Relaxed structures: HfRuCo2B

In HfRuCo2B, one Ru atom in 6 was replaced by Ag or Ir. All runs used one cell of 30 atoms, in which the atoms and the lattice relaxed.

HfRuCo2B (P2/m), spin-polarized, relaxed in r2SCAN:
{"group": "P2/m", "cell": {"a": 3.87, "b": 3.87, "c": 4.055, "beta": 90.01}, "sites": [["B", "1h", 0.5, 0.5, 0.5], ["Co", "1f", 0, 0.5, 0.5], ["Co", "1g", 0.5, 0, 0.5], ["Hf", "1a", 0, 0, 0], ["Ru", "1e", 0.5, 0.5, 0]]}

Ag substituting for Ru in HfRuCo2B (P2/m), 1 in 6, spin-polarized, relaxed in r2SCAN:
{"group": "C2/m", "cell": {"a": 11.264, "b": 7.746, "c": 9.028, "beta": 111.16}, "sites": [["Ag", "2d", 0, 0.5, 0.5], ["B", "4i", 0.083, 0, 0.3331], ["B", "4i", 0.0844, 0.5, 0.3307], ["B", "4i", 0.2498, 0, 0.0014], ["Co", "4e", 0.25, 0.25, 0], ["Co", "4i", 0.0814, 0.5, 0.8364], ["Co", "4i", 0.0836, 0, 0.8333], ["Co", "4i", 0.2484, 0, 0.5031], ["Co", "8j", 0.0862, 0.2499, 0.3317], ["Hf", "4g", 0, 0.2461, 0], ["Hf", "8j", 0.1713, 0.2415, 0.6713], ["Ru", "2c", 0, 0, 0.5], ["Ru", "4i", 0.1652, 0.5, 0.1644], ["Ru", "4i", 0.1694, 0, 0.1687]]}

Ag substituting for Ru in HfRuCo2B (P2/m), 1 in 6, spin-polarized, relaxed in PBEsol:
{"group": "C2/m", "cell": {"a": 11.203, "b": 7.711, "c": 8.985, "beta": 111.11}, "sites": [["Ag", "2d", 0, 0.5, 0.5], ["B", "4i", 0.083, 0, 0.3332], ["B", "4i", 0.0845, 0.5, 0.3302], ["B", "4i", 0.2498, 0, 0.0016], ["Co", "4e", 0.25, 0.25, 0], ["Co", "4i", 0.0823, 0.5, 0.8346], ["Co", "4i", 0.0837, 0, 0.8328], ["Co", "4i", 0.2487, 0, 0.5026], ["Co", "8j", 0.0852, 0.2499, 0.3321], ["Hf", "4g", 0, 0.2469, 0], ["Hf", "8j", 0.1716, 0.2418, 0.6721], ["Ru", "2c", 0, 0, 0.5], ["Ru", "4i", 0.1652, 0.5, 0.164], ["Ru", "4i", 0.1683, 0, 0.1683]]}

Ir substituting for Ru in HfRuCo2B (P2/m), 1 in 6, spin-polarized, relaxed in r2SCAN:
{"group": "C2/m", "cell": {"a": 11.212, "b": 7.752, "c": 8.979, "beta": 110.69}, "sites": [["B", "4i", 0.0831, 0, 0.3335], ["B", "4i", 0.0842, 0.5, 0.3316], ["B", "4i", 0.2497, 0, 0.0008], ["Co", "4e", 0.25, 0.25, 0], ["Co", "4i", 0.0838, 0, 0.8329], ["Co", "4i", 0.0841, 0.5, 0.8317], ["Co", "4i", 0.2497, 0.5, 0.5004], ["Co", "8j", 0.0824, 0.2501, 0.334], ["Hf", "4g", 0, 0.2492, 0], ["Hf", "8j", 0.1689, 0.2473, 0.6684], ["Ir", "2d", 0, 0.5, 0.5], ["Ru", "2c", 0, 0, 0.5], ["Ru", "4i", 0.1655, 0.5, 0.1647], ["Ru", "4i", 0.1659, 0, 0.1667]]}

Ir substituting for Ru in HfRuCo2B (P2/m), 1 in 6, spin-polarized, relaxed in PBEsol:
{"group": "C2/m", "cell": {"a": 11.163, "b": 7.706, "c": 8.949, "beta": 110.85}, "sites": [["B", "4i", 0.0831, 0, 0.3335], ["B", "4i", 0.0842, 0.5, 0.3315], ["B", "4i", 0.2496, 0, 0.0008], ["Co", "4e", 0.25, 0.25, 0], ["Co", "4i", 0.0837, 0, 0.8329], ["Co", "4i", 0.0841, 0.5, 0.8318], ["Co", "4i", 0.2497, 0.5, 0.5004], ["Co", "8j", 0.0824, 0.2501, 0.334], ["Hf", "4g", 0, 0.2492, 0], ["Hf", "8j", 0.1688, 0.2473, 0.6684], ["Ir", "2d", 0, 0.5, 0.5], ["Ru", "2c", 0, 0, 0.5], ["Ru", "4i", 0.1655, 0.5, 0.1647], ["Ru", "4i", 0.166, 0, 0.1667]]}
